Y4SiAs2Se (I-4m2)

The starting structure is a calculated one from the Alexandria database (agm004854651).

How was it computed?
r2SCAN: meta-GGA DFT (our DFT code), gave the structure
PBEsol: plane-wave DFT (our DFT code), relaxed for itself
MACE-MPA-0: machine-learned potential, relaxed for itself

Computing times, on virtual CPUs of a shared AMD EPYC server
Method | k-points | One run
r2SCAN (our DFT code) | 8×8×8 | 90 s on 1 CPU
r2SCAN (VASP) | 8×8×8 | not given
PBEsol (our DFT code) | 8×8×8 | 60 s on 1 CPU
r2SCAN+D3(BJ) (our DFT code) | 8×8×8 | 3.7 min on 1 CPU
HSE06 (our DFT code) | 8×8×8 | 2.1 min on 12 CPUs
MACE-MPA-0 | n/a | under 1 s on 1 CPU
One run is the wall time to compute the 8-atom cell from scratch, at fixed geometry with those k-points, plus any analysis of its bands, orbitals and charges, which differs between methods.

The density of states is a broadened average over interpolated bands, and can be 20% or more from the value at the Fermi level itself.

Where are the atoms?
The crystal is tetragonal (I-4m2). Its primitive cell in extended XYZ format, in Å:
8
Lattice="-2.9092 2.9092 5.8227 2.9092 -2.9092 5.8227 2.9092 2.9092 -5.8227" pbc="T T T"
Si 0 0 0
As 0 0 5.823
As 2.909 0 2.911
Se 0 2.909 2.911
Y 0 0 2.894
Y 0 0 8.751
Y 2.909 0 0.045
Y 2.909 0 5.778

What does the calculation predict?
Property | Method and value
Formation energy (eV/atom) | r2SCAN gives −1.687, PBEsol gives −1.487, MACE-MPA-0 gives −1.445
Volume per atom (Å³) | r2SCAN gives 24.64, PBEsol gives 23.62, MACE-MPA-0 gives 24.90
Bulk modulus (GPa) | PBEsol gives 81, MACE-MPA-0 gives 71
Density of states at E_F (states/eV per atom) | r2SCAN gives 0.13, PBEsol gives 0.17
Shear modulus (GPa) | PBEsol gives 51, MACE-MPA-0 gives 47
Debye temperature from elasticity (K) | PBEsol gives 355, MACE-MPA-0 gives 342
Highest phonon at Γ (cm⁻¹) | PBEsol gives 278, MACE-MPA-0 gives 257

It has no band gap in r2SCAN. It has none in HSE06 either.

What is known of its stability?
At 0 K, PBEsol finds no imaginary vibration at the zone centre.